Relaxed structures: Sc3SiTe2

In Sc3SiTe2, one Si atom in 6 was replaced by Zn, Ge or Sn. All runs used one cell of 36 atoms, in which the atoms and the lattice relaxed.

Sc3SiTe2 (C2/m), relaxed in HSE12s:
{"group": "C2/m", "cell": {"a": 7.003, "b": 12.123, "c": 7.096, "beta": 109.22}, "sites": [["Sc", "4i", 0.214, 0.5, 0.2168], ["Sc", "8j", 0.246, 0.3213, 0.7775], ["Si", "4g", 0, 0.3319, 0], ["Te", "2a", 0, 0, 0], ["Te", "2d", 0, 0.5, 0.5], ["Te", "4h", 0, 0.1592, 0.5]]}

Zn substituting for Si in Sc3SiTe2 (C2/m), 1 in 6, relaxed in r2SCAN:
36
Lattice="-1.1679 -6.0833 -6.7217 -1.1679 6.0833 -6.7217 9.3775 0 -6.7305" pbc="T T T"
Te 5.868 -1.956 -16.811
Te 5.868 1.95 -16.811
Sc 6.954 -3.923 -14.943
Sc 0.163 -0.004 -14.93
Sc 7.205 0.004 -14.915
Sc 6.947 3.908 -14.946
Si 4.692 -4.041 -13.454
Te 4.695 -0.004 -13.455
Si 4.694 4.042 -13.451
Te 8.209 6.079 -13.446
Sc 5.957 -2.176 -11.955
Sc 2.196 -0.004 -11.962
Sc 5.95 2.16 -11.959
Sc 2.429 3.918 -11.958
Sc 2.429 -3.921 -11.929
Te 3.527 -1.949 -10.08
Te 0.009 0.008 -10.07
Te 7.036 -0.006 -10.09
Te 3.525 1.949 -10.103
Sc 4.595 -3.908 -8.226
Sc 1.097 -2.166 -8.213
Sc 4.858 -0.002 -8.199
Sc 1.098 2.162 -8.242
Sc 4.599 3.927 -8.247
Si 2.347 -4.043 -6.725
Si -1.168 -2.041 -6.72
Te 2.347 0.004 -6.725
Si -1.166 2.043 -6.717
Zn 2.347 4.043 -6.725
Sc -0.164 -0.002 -5.251
Sc 6.867 0.004 -5.264
Sc 0.1 -3.908 -5.223
Sc 0.095 3.927 -5.202
Te 1.167 -1.949 -3.369
Te 4.685 0.008 -3.379
Te 1.17 1.949 -3.346

Zn substituting for Si in Sc3SiTe2 (C2/m), 1 in 6, relaxed in PBEsol:
36
Lattice="-1.1537 -5.9957 -6.6273 -1.1537 5.9957 -6.6273 9.2413 0 -6.6321" pbc="T T T"
Te 5.778 -1.92 -16.572
Te 5.778 1.907 -16.572
Sc 6.845 3.863 -14.75
Sc 6.862 -3.882 -14.742
Sc 0.135 0.031 -14.738
Sc 7.084 -0.001 -14.702
Si 4.62 -3.976 -13.261
Te 4.617 -0.006 -13.263
Si 4.622 3.978 -13.261
Te -2.302 -0.006 -13.249
Sc 5.865 -2.132 -11.767
Sc 2.18 0.031 -11.774
Sc 5.849 2.114 -11.775
Sc 2.385 3.88 -11.776
Sc 2.414 -3.905 -11.722
Te 3.47 -1.905 -9.942
Te -0.003 -0.005 -9.939
Te 6.932 -0.004 -9.945
Te 3.467 1.92 -9.949
Te 3.472 5.991 -9.946
Sc 1.055 2.09 -8.163
Sc 4.578 3.875 -8.158
Sc 4.532 -3.861 -8.126
Sc 1.084 -2.116 -8.109
Sc 4.778 -0.003 -8.083
Si 2.311 -3.979 -6.629
Si -1.153 -2.018 -6.624
Te 2.311 0.015 -6.629
Si -1.151 2.019 -6.624
Zn 2.311 3.974 -6.629
Sc -0.155 -0.003 -5.175
Sc 6.78 -0.001 -5.188
Sc 0.091 -3.861 -5.132
Sc 0.045 3.875 -5.099
Te 1.153 -1.905 -3.315
Te 1.156 1.92 -3.309

Zn substituting for Si in Sc3SiTe2 (C2/m), 1 in 6, relaxed in HSE06:
36
Lattice="-1.165 -6.0629 -6.6988 -1.165 6.0629 -6.6988 9.3475 0 -6.7065" pbc="T T T"
Te 5.848 -1.94 -16.753
Te 5.848 1.936 -16.753
Sc 6.927 -3.911 -14.89
Sc 0.162 -0.004 -14.875
Sc 7.184 0.007 -14.857
Sc 6.922 3.894 -14.895
Si 4.676 -4.024 -13.408
Te 4.681 -0.004 -13.41
Si 4.678 4.026 -13.403
Te 8.18 6.059 -13.398
Sc 2.422 -3.91 -11.883
Sc 5.939 -2.169 -11.913
Sc 2.186 -0.004 -11.925
Sc 5.934 2.152 -11.918
Sc 2.419 3.903 -11.917
Te 7.013 -0.008 -10.055
Te 3.516 1.932 -10.073
Te 3.518 -1.933 -10.042
Te 0.008 0.01 -10.033
Sc 4.578 -3.893 -8.197
Sc 1.095 -2.16 -8.184
Sc 4.845 -0.003 -8.164
Sc 1.092 2.153 -8.219
Sc 4.583 3.914 -8.223
Si 2.339 -4.026 -6.701
Si -1.165 -2.037 -6.698
Te 2.339 0.003 -6.701
Si -1.162 2.039 -6.694
Zn 2.339 4.025 -6.701
Sc 6.842 0.007 -5.253
Sc 0.101 -3.893 -5.205
Sc -0.166 -0.003 -5.239
Sc 0.096 3.914 -5.18
Te 1.16 -1.933 -3.36
Te 4.671 0.01 -3.37
Te 1.162 1.932 -3.33

Ge substituting for Si in Sc3SiTe2 (C2/m), 1 in 6, relaxed in r2SCAN:
36
Lattice="-1.171 -6.0853 -6.7237 -1.171 6.0853 -6.7237 9.3746 0 -6.7278" pbc="T T T"
Te 5.861 -1.951 -16.813
Te 2.35 -0.002 -16.807
Te 5.861 1.948 -16.813
Sc 6.947 -3.913 -14.948
Sc 0.17 0.019 -14.92
Sc 7.201 -0.003 -14.915
Sc 6.938 3.911 -14.947
Si 4.694 -4.045 -13.45
Si 8.198 2.04 -13.452
Te 4.686 -0.001 -13.449
Si 4.689 4.042 -13.449
Sc 5.954 -2.175 -11.954
Sc 2.176 0.019 -11.977
Sc 5.945 2.172 -11.954
Sc 2.437 3.916 -11.952
Sc 2.453 -3.924 -11.946
Te 3.516 -1.947 -10.089
Te -0.004 -0.002 -10.091
Te 7.032 0 -10.089
Te 3.514 1.951 -10.083
Sc 4.6 -3.907 -8.222
Sc 1.08 -2.17 -8.221
Sc 4.863 -0.003 -8.19
Sc 1.065 2.162 -8.228
Sc 4.618 3.905 -8.228
Si 2.344 -4.038 -6.725
Si -1.171 -2.043 -6.725
Te 2.344 0.003 -6.725
Ge 2.344 4.042 -6.725
Te -1.168 6.084 -6.725
Sc -0.175 -0.003 -5.26
Sc 6.862 -0.003 -5.263
Sc 0.088 -3.907 -5.228
Sc 0.071 3.905 -5.222
Te 1.173 -1.947 -3.361
Te 1.174 1.951 -3.367

Ge substituting for Si in Sc3SiTe2 (C2/m), 1 in 6, relaxed in PBEsol:
36
Lattice="-1.1559 -6 -6.6268 -1.1559 6 -6.6268 9.2451 0 -6.6293" pbc="T T T"
Te 5.778 -1.912 -16.569
Te 2.317 -0.004 -16.563
Te 5.778 1.907 -16.569
Sc 6.856 -3.871 -14.749
Sc 0.156 0.02 -14.709
Sc 7.09 -0.004 -14.703
Sc 6.846 3.868 -14.748
Si 4.629 -3.983 -13.255
Te 4.62 -0.001 -13.254
Si 8.082 2.017 -13.256
Si 4.622 3.979 -13.254
Sc 2.413 -3.882 -11.756
Sc 5.865 -2.132 -11.764
Sc 2.155 0.02 -11.8
Sc 5.856 2.129 -11.762
Sc 2.397 3.873 -11.762
Te 3.466 -1.906 -9.943
Te -0.006 -0.004 -9.946
Te 6.934 -0.001 -9.942
Te 3.465 1.912 -9.935
Sc 4.54 -3.865 -8.12
Sc 1.069 -2.127 -8.12
Sc 4.786 -0.003 -8.075
Sc 1.053 2.118 -8.126
Sc 4.559 3.862 -8.125
Si 2.311 -3.973 -6.628
Si -1.156 -2.021 -6.628
Te 2.311 0.003 -6.628
Ge 2.311 3.979 -6.628
Sc -0.163 -0.003 -5.181
Sc 6.778 -0.004 -5.182
Sc 0.082 -3.865 -5.135
Sc 0.063 3.862 -5.131
Te 1.156 -1.906 -3.312
Te 1.158 1.912 -3.32
Te 0.002 -0.001 -0.001

Ge substituting for Si in Sc3SiTe2 (C2/m), 1 in 6, relaxed in HSE06:
36
Lattice="-1.1675 -6.0602 -6.6991 -1.1675 6.0602 -6.6991 9.3357 0 -6.7011" pbc="T T T"
Te 5.834 -1.934 -16.749
Te 2.339 -0.003 -16.743
Te 5.834 1.93 -16.749
Sc 6.916 -3.898 -14.893
Sc 0.168 0.022 -14.861
Sc 7.17 -0.004 -14.853
Sc 6.905 3.895 -14.892
Si 4.674 -4.026 -13.399
Te 4.664 -0.001 -13.399
Si 8.161 2.034 -13.4
Si 4.667 4.022 -13.397
Sc 2.445 -3.91 -11.898
Sc 5.93 -2.165 -11.908
Sc 2.164 0.022 -11.937
Sc 5.919 2.162 -11.907
Sc 2.427 3.901 -11.906
Te 3.5 -1.928 -10.052
Te -0.007 -0.003 -10.055
Te 7.001 0 -10.05
Te 3.498 1.934 -10.044
Sc 4.579 -3.89 -8.192
Sc 1.072 -2.159 -8.192
Sc 4.845 -0.004 -8.153
Sc 1.055 2.15 -8.2
Sc 4.6 3.888 -8.199
Si 2.334 -4.016 -6.7
Si -1.168 -2.038 -6.701
Te 2.334 0.004 -6.7
Ge 2.334 4.022 -6.7
Te -1.164 6.059 -6.7
Sc 0.088 -3.89 -5.208
Sc -0.178 -0.004 -5.247
Sc 6.833 -0.004 -5.248
Sc 0.067 3.888 -5.201
Te 1.169 1.934 -3.356
Te 1.167 -1.928 -3.348

Sn substituting for Si in Sc3SiTe2 (C2/m), 1 in 6, relaxed in r2SCAN:
36
Lattice="-1.1766 -6.1134 -6.7369 -1.1766 6.1134 -6.7369 9.4204 0 -6.7411" pbc="T T T"
Te 5.889 -1.974 -16.846
Te 2.392 -0.027 -16.81
Te 5.889 1.955 -16.846
Sc 7.002 -3.942 -14.973
Sc 0.132 0.13 -15.007
Sc 6.957 3.924 -14.974
Sc 7.222 -0.011 -14.944
Si 4.747 -4.083 -13.472
Te 4.707 0 -13.471
Si 8.208 2.031 -13.482
Si 4.713 4.063 -13.467
Sc 5.998 -2.19 -11.981
Sc 5.953 2.171 -11.982
Sc 2.451 3.95 -11.981
Sc 2.556 -4.033 -11.905
Sc 2.227 0.13 -11.944
Te 3.537 -1.947 -10.11
Te -0.034 -0.027 -10.141
Te 7.066 -0.003 -10.109
Te 3.537 1.987 -10.078
Sc 0.979 2.08 -8.309
Sc 4.763 3.902 -8.275
Sc 4.629 -3.903 -8.233
Sc 1.084 -2.163 -8.232
Sc 4.899 -0.017 -8.202
Si 2.356 -4.029 -6.738
Si -1.178 -2.051 -6.746
Te 2.356 0.013 -6.738
Sn 2.356 4.054 -6.738
Sc -0.188 -0.017 -5.275
Sc 6.91 -0.011 -5.274
Sc 0.083 -3.903 -5.244
Sc -0.051 3.902 -5.201
Te 1.175 -1.947 -3.366
Te 1.174 1.987 -3.399
Te 0.005 0 -0.005

Sn substituting for Si in Sc3SiTe2 (C2/m), 1 in 6, relaxed in PBEsol:
36
Lattice="-1.1615 -6.0269 -6.6371 -1.1615 6.0269 -6.6371 9.2894 0 -6.6395" pbc="T T T"
Te 5.805 -1.935 -16.595
Te 5.805 1.914 -16.595
Te 2.364 -0.038 -16.548
Sc 6.911 -3.897 -14.771
Sc 0.117 0.132 -14.789
Sc 6.864 3.88 -14.768
Sc 7.108 -0.015 -14.729
Si 4.683 -4.022 -13.269
Te 4.64 0.003 -13.268
Si 8.089 2.005 -13.284
Si 4.645 3.999 -13.266
Sc 5.908 -2.147 -11.784
Sc 2.204 0.132 -11.761
Sc 5.861 2.13 -11.782
Sc 2.41 3.908 -11.784
Sc 2.518 -3.993 -11.706
Te 3.484 -1.903 -9.963
Te -0.043 -0.038 -10.002
Te 6.967 -0.002 -9.958
Te 3.485 1.954 -9.916
Sc 0.965 2.034 -8.207
Sc 4.706 3.859 -8.159
Sc 4.566 -3.859 -8.129
Sc 1.073 -2.118 -8.129
Sc 4.819 -0.015 -8.083
Si 2.322 -3.964 -6.638
Si -1.162 -2.028 -6.647
Te 2.322 0.016 -6.638
Sn 2.322 3.987 -6.638
Sc -0.175 -0.015 -5.192
Sc 6.825 -0.015 -5.187
Sc 0.078 -3.859 -5.147
Sc -0.061 3.859 -5.116
Te 1.159 1.954 -3.36
Te 1.16 -1.903 -3.313
Te 0.004 0.003 -0.008

Sn substituting for Si in Sc3SiTe2 (C2/m), 1 in 6, relaxed in HSE06:
36
Lattice="-1.173 -6.0881 -6.7111 -1.173 6.0881 -6.7111 9.3819 0 -6.7136" pbc="T T T"
Te 5.863 -1.958 -16.78
Te 5.863 1.938 -16.78
Te 2.384 -0.03 -16.74
Sc 6.973 -3.928 -14.917
Sc 7.19 -0.012 -14.881
Sc 0.132 0.132 -14.942
Sc 6.924 3.908 -14.915
Si 4.73 -4.065 -13.42
Te 4.683 0 -13.419
Si 8.169 2.023 -13.429
Si 4.692 4.043 -13.412
Sc 2.552 -4.018 -11.857
Sc 5.976 -2.18 -11.934
Sc 2.213 0.132 -11.904
Sc 5.926 2.16 -11.932
Sc 2.441 3.937 -11.933
Te 3.521 -1.927 -10.072
Te -0.039 -0.03 -10.106
Te 7.036 -0.003 -10.069
Te 3.519 1.97 -10.034
Sc 0.966 2.07 -8.278
Sc 4.609 -3.884 -8.201
Sc 1.077 -2.151 -8.202
Sc 4.882 -0.018 -8.162
Sc 4.745 3.883 -8.243
Si 2.345 -4.006 -6.712
Si -1.174 -2.045 -6.723
Te 2.345 0.017 -6.712
Sn 2.345 4.031 -6.712
Sc -0.191 -0.018 -5.261
Sc 6.883 -0.012 -5.257
Sc 0.082 -3.884 -5.223
Sc -0.054 3.883 -5.181
Te 1.17 -1.927 -3.352
Te 1.172 1.97 -3.39
Te 0.007 0 -0.005

Sn substituting for Si in Sc3SiTe2 (C2/m), 1 in 6, relaxed in HSE12s:
36
Lattice="-1.174 -6.0932 -6.7131 -1.174 6.0932 -6.7131 9.3897 0 -6.7155" pbc="T T T"
Te 5.868 -1.958 -16.785
Te 5.868 1.94 -16.785
Te 2.385 -0.029 -16.746
Sc 6.977 -3.931 -14.919
Sc 7.198 -0.011 -14.883
Sc 0.133 0.133 -14.945
Sc 6.929 3.91 -14.917
Si 4.734 -4.068 -13.424
Te 4.687 -0.001 -13.424
Si 8.176 2.025 -13.432
Si 4.696 4.047 -13.415
Sc 2.555 -4.02 -11.862
Sc 5.981 -2.183 -11.94
Sc 2.214 0.133 -11.909
Sc 5.933 2.163 -11.938
Sc 2.443 3.938 -11.938
Te 3.524 -1.928 -10.075
Te -0.038 -0.029 -10.108
Te 7.042 -0.003 -10.072
Te 3.522 1.97 -10.038
Sc 0.966 2.073 -8.279
Sc 4.611 -3.885 -8.201
Sc 1.077 -2.155 -8.203
Sc 4.887 -0.019 -8.163
Sc 4.748 3.885 -8.245
Si 2.347 -4.009 -6.714
Si -1.176 -2.047 -6.726
Te 2.347 0.017 -6.714
Sn 2.347 4.035 -6.714
Te -1.167 6.092 -6.717
Sc -0.193 -0.019 -5.265
Sc 6.886 -0.011 -5.26
Sc 0.083 -3.885 -5.227
Sc -0.053 3.885 -5.183
Te 1.171 -1.928 -3.353
Te 1.172 1.97 -3.389
